Crystal record: Sr2Sc3InO8 (Cm)

Sr2Sc3InO8 was built from SrSc2O4 (Cmcm) by replacing 25% of the Sc by In in an ordered pattern.

Structure relaxed by r2SCAN in a DFT program. Also run on that structure: the hybrid HSE06. Relaxed separately: PBEsol.

Computing times, on virtual CPUs of a shared AMD EPYC server
Method | k-points | One run
r2SCAN | 9×9×3 | 3 min on 1 CPU
PBEsol | 9×9×3 | 1.8 min on 1 CPU
r2SCAN+D3(BJ)-ATM | 9×9×3 | 1.8 min on 1 CPU
r2SCANh | 5×5×2 | 82 s on 2 CPUs
HSE06 | 5×5×2 | 73 s on 2 CPUs
One run is the wall time to compute the 14-atom cell from scratch, at fixed geometry with those k-points, plus any analysis of its bands, orbitals and charges, which differs between methods.

data_Sr2Sc3InO8
_symmetry_space_group_name_H-M 'Cm'
_symmetry_Int_Tables_number 8
_cell_length_a 10.501
_cell_length_b 3.203
_cell_length_c 10.649
_cell_angle_alpha 90
_cell_angle_beta 90.2
_cell_angle_gamma 90
loop_
_atom_site_label
_atom_site_fract_x
_atom_site_fract_y
_atom_site_fract_z
O1 0.0022 0 0.0055
O2 0.0008 0 0.4985
O3 0.4386 0 0.7458
O4 0.5643 0 0.2509
O5 0.2627 0 0.3954
O6 0.739 0 0.6026
O7 0.7279 0 0.8942
O8 0.2625 0 0.1077
In1 0.3648 0 0.9289
Sc1 0.6332 0 0.0731
Sc2 0.636 0 0.4295
Sc3 0.3656 0 0.5686
Sr1 0.1134 0 0.7479
Sr2 0.889 0 0.2513

Sc has 6 O at 2.03 to 2.27 Å; In has 6 O at 2.10 to 2.30 Å.

Property | r2SCAN | HSE06 | PBEsol
Band gap (eV) | 3.58 | 4.75 | 3.01
Formation energy (eV/atom) | −3.263 | n/a | −3.056
Volume per atom (Å³) | 12.79 | n/a | 12.60
Mean static permittivity | 20.1 | n/a | 21.8
Bulk modulus (GPa) | n/a | n/a | 149
Harmonic-mean electron mass (m_e) | 1.036 | n/a | 0.989

In r2SCAN the gap is nearly direct; the valence edge is mainly O p; the conduction edge is mainly Sc d.

At 0 K, r2SCAN finds no imaginary vibration at the zone centre. Its r2SCAN energy of mixing from SrSc2O4 and SrIn2O4 in the Cmcm structure is +8 meV/atom.